Relaxed structures: CaNbBi2O8

Films of CaNbBi2O8 with (010) faces were cut to different thicknesses. Each has the bulk's composition, and bare surfaces. Indices refer to the conventional cell of the ordered crystal (Cmmm). The in-plane lattice was held at the bulk's, and all atoms relaxed.

CaNbBi2O8 (Cmmm), relaxed in r2SCAN+D3(BJ)-ATM:
{"group": "Cmmm", "cell": {"a": 6.903, "b": 7.084, "c": 6.753}, "sites": [["Bi", "4l", 0, 0.5, 0.2518], ["Ca", "2a", 0, 0, 0], ["Nb", "2d", 0, 0, 0.5], ["O", "4i", 0, 0.3169, 0], ["O", "4j", 0, 0.2934, 0.5], ["O", "8o", 0.1902, 0, 0.2842]]}

The (010) surface of CaNbBi2O8 (Cmmm), 3.6 Å film, relaxed in r2SCAN:
12
Lattice="6.7631 0 0 0 6.9192 0 0 0 15.9525" pbc="T T F"
O 3.382 0 6.617
O 0 0 6.661
Bi 1.728 0 7.976
Bi 5.035 0 7.976
O 1.928 2.203 7.976
O 4.835 2.203 7.976
Ca 0 3.46 7.976
Nb 3.382 3.46 7.976
O 1.928 4.716 7.976
O 4.835 4.716 7.976
O 0 0 9.291
O 3.382 0 9.335

The (010) surface of CaNbBi2O8 (Cmmm), 3.6 Å film, relaxed in PBEsol:
12
Lattice="6.7461 0 0 0 6.9198 0 0 0 15.9525" pbc="T T F"
O 3.373 0 6.606
O 0 0 6.65
Bi 1.723 0 7.976
Bi 5.023 0 7.976
O 1.919 2.209 7.976
O 4.827 2.209 7.976
Ca 0 3.46 7.976
Nb 3.373 3.46 7.976
O 1.919 4.71 7.976
O 4.827 4.71 7.976
O 0 0 9.302
O 3.373 0 9.346

The (010) surface of CaNbBi2O8 (Cmmm), 3.6 Å film, relaxed in r2SCAN+D3(BJ)-ATM:
12
Lattice="6.7528 0 0 0 6.9032 0 0 0 15.9525" pbc="T T F"
O 3.376 0 6.617
O 0 0 6.661
Bi 1.725 0 7.976
Bi 5.027 0 7.976
O 1.923 2.196 7.976
O 4.83 2.196 7.976
Ca 0 3.452 7.976
Nb 3.376 3.452 7.976
O 1.923 4.707 7.976
O 4.83 4.707 7.976
O 0 0 9.292
O 3.376 0 9.336

The (010) surface of CaNbBi2O8 (Cmmm), 7.1 Å film, relaxed in r2SCAN:
24
Lattice="6.7631 0 0 0 6.9192 0 0 0 19.5039" pbc="T T F"
O 0 0 6.399
O 3.382 0 6.448
Bi 1.684 0 7.662
Bi 5.079 0 7.662
O 1.942 2.175 7.913
O 4.821 2.175 7.913
O 1.942 4.744 7.913
O 4.821 4.744 7.913
Ca 0 3.46 8.151
Nb 3.382 3.46 8.315
O 0 0 9.072
O 3.382 0 9.339
O 3.382 3.46 10.165
O 0 3.46 10.432
Nb 3.382 0 11.189
Ca 0 0 11.353
O 1.942 1.284 11.591
O 4.821 1.284 11.591
O 1.942 5.635 11.591
O 4.821 5.635 11.591
Bi 1.684 3.46 11.841
Bi 5.079 3.46 11.841
O 0 3.46 13.105
O 3.382 3.46 13.056

The (010) surface of CaNbBi2O8 (Cmmm), 7.1 Å film, relaxed in PBEsol:
24
Lattice="6.7461 0 0 0 6.9198 0 0 0 19.5039" pbc="T T F"
O 0 0 6.391
O 3.373 0 6.43
Bi 1.681 0 7.665
Bi 5.065 0 7.665
O 1.935 2.183 7.911
O 4.811 2.183 7.911
O 1.935 4.737 7.911
O 4.811 4.737 7.911
Ca 0 3.46 8.16
Nb 3.373 3.46 8.314
O 0 0 9.083
O 3.373 0 9.338
O 3.373 3.46 10.166
O 0 3.46 10.421
Nb 3.373 0 11.19
Ca 0 0 11.344
O 1.935 1.277 11.593
O 4.811 1.277 11.593
O 1.935 5.643 11.593
O 4.811 5.643 11.593
Bi 1.681 3.46 11.839
Bi 5.065 3.46 11.839
O 0 3.46 13.113
O 3.373 3.46 13.074

The (010) surface of CaNbBi2O8 (Cmmm), 7.1 Å film, relaxed in r2SCAN+D3(BJ)-ATM:
24
Lattice="6.7528 0 0 0 6.9032 0 0 0 19.5039" pbc="T T F"
O 0 0 6.4
O 3.376 0 6.448
Bi 1.681 0 7.664
Bi 5.072 0 7.664
O 1.938 2.169 7.919
O 4.815 2.169 7.919
O 1.938 4.734 7.919
O 4.815 4.734 7.919
Ca 0 3.452 8.155
Nb 3.376 3.452 8.32
O 0 0 9.073
O 3.376 0 9.335
O 3.376 3.452 10.169
O 0 3.452 10.431
Nb 3.376 0 11.184
Ca 0 0 11.349
O 1.938 1.282 11.585
O 4.815 1.282 11.585
O 1.938 5.621 11.585
O 4.815 5.621 11.585
Bi 1.681 3.452 11.839
Bi 5.072 3.452 11.839
O 0 3.452 13.104
O 3.376 3.452 13.056

The (010) surface of CaNbBi2O8 (Cmmm), 10.7 Å film, relaxed in r2SCAN+D3(BJ)-ATM:
36
Lattice="6.7528 0 0 0 6.9032 0 0 0 23.0552" pbc="T T F"
O 0 0 6.598
O 3.376 0 6.601
O 1.93 2.167 7.843
O 4.823 2.167 7.843
O 1.93 4.736 7.843
O 4.823 4.736 7.843
Bi 1.711 0 7.868
Bi 5.042 0 7.868
Ca 0 3.452 7.877
Nb 3.376 3.452 8.18
O 0 0 9.223
O 3.376 0 9.418
O 3.376 3.452 10.015
O 0 3.452 10.151
Ca 0 0 11.528
Nb 3.376 0 11.528
O 1.922 1.303 11.528
O 4.831 1.303 11.528
Bi 1.633 3.452 11.528
Bi 5.12 3.452 11.528
O 1.922 5.601 11.528
O 4.831 5.601 11.528
O 0 3.452 12.904
O 3.376 3.452 13.04
O 3.376 0 13.637
O 0 0 13.832
Nb 3.376 3.452 14.875
Bi 1.711 0 15.187
Bi 5.042 0 15.187
O 1.93 2.167 15.212
O 4.823 2.167 15.212
Ca 0 3.452 15.178
O 1.93 4.736 15.212
O 4.823 4.736 15.212
O 0 0 16.457
O 3.376 0 16.454
